Relaxed structures: HfTiCO

One point defect at a time was put into HfTiCO: Hf vacancy; Ti-on-Hf antisite. The perfect cell has 28 atoms. Its lattice was held, and the atoms relaxed.

A neutral Hf vacancy in HfTiCO (R3m), 28-atom cell, relaxed in r2SCAN (VASP):
{"group": "R3", "cell": {"a": 8.337, "c": 15.559}, "sites": [["C", "3a", 0, 0, 0.5327], ["C", "9b", 0.0471, 0.8033, 0.1964], ["C", "9b", 0.1434, 0.4299, 0.5329], ["Hf", "9b", 0.0534, 0.8051, 0.9472], ["Hf", "9b", 0.1415, 0.4229, 0.2791], ["O", "3a", 0, 0, 0.0385], ["O", "9b", 0.0427, 0.8067, 0.7023], ["O", "9b", 0.1241, 0.4076, 0.04], ["Ti", "3a", 0, 0, 0.7947], ["Ti", "9b", 0.0571, 0.8249, 0.4565], ["Ti", "9b", 0.1497, 0.4429, 0.7969]]}

A neutral Hf vacancy in HfTiCO (R3m), 28-atom cell, relaxed in PBEsol (VASP):
{"group": "R3", "cell": {"a": 8.283, "c": 15.422}, "sites": [["C", "3a", 0, 0, 0.182], ["C", "9b", 0.0471, 0.2373, 0.8489], ["C", "9b", 0.1382, 0.7138, 0.1846], ["Hf", "9b", 0.0519, 0.2437, 0.1011], ["Hf", "9b", 0.1389, 0.7195, 0.4333], ["O", "3a", 0, 0, 0.675], ["O", "9b", 0.0497, 0.2555, 0.3406], ["O", "9b", 0.1413, 0.7112, 0.6777], ["Ti", "3a", 0, 0, 0.9203], ["Ti", "9b", 0.0409, 0.225, 0.585], ["Ti", "9b", 0.1573, 0.7229, 0.9251]]}

A neutral Ti-on-Hf antisite in HfTiCO (R3m), 28-atom cell, relaxed in r2SCAN (VASP):
{"group": "R3", "cell": {"a": 8.337, "c": 15.559}, "sites": [["C", "3a", 0, 0, 0.5335], ["C", "9b", 0.0473, 0.8116, 0.1993], ["C", "9b", 0.1429, 0.4282, 0.5324], ["Hf", "9b", 0.0496, 0.8087, 0.9466], ["Hf", "9b", 0.1415, 0.4258, 0.2801], ["O", "3a", 0, 0, 0.0365], ["O", "9b", 0.0477, 0.8091, 0.703], ["O", "9b", 0.1447, 0.4316, 0.0356], ["Ti", "3a", 0, 0, 0.2726], ["Ti", "3a", 0, 0, 0.7956], ["Ti", "9b", 0.0458, 0.8099, 0.4615], ["Ti", "9b", 0.1444, 0.4302, 0.7955]]}

A neutral Ti-on-Hf antisite in HfTiCO (R3m), 28-atom cell, relaxed in PBEsol (VASP):
{"group": "R3", "cell": {"a": 8.283, "c": 15.422}, "sites": [["C", "3a", 0, 0, 0.1812], ["C", "9b", 0.0482, 0.2386, 0.8492], ["C", "9b", 0.1456, 0.714, 0.182], ["Hf", "9b", 0.0491, 0.241, 0.1001], ["Hf", "9b", 0.1422, 0.7163, 0.4336], ["O", "3a", 0, 0, 0.6771], ["O", "9b", 0.0461, 0.2327, 0.3449], ["O", "9b", 0.1425, 0.7145, 0.6772], ["Ti", "3a", 0, 0, 0.4414], ["Ti", "3a", 0, 0, 0.9194], ["Ti", "9b", 0.0479, 0.2368, 0.5864], ["Ti", "9b", 0.143, 0.712, 0.9201]]}
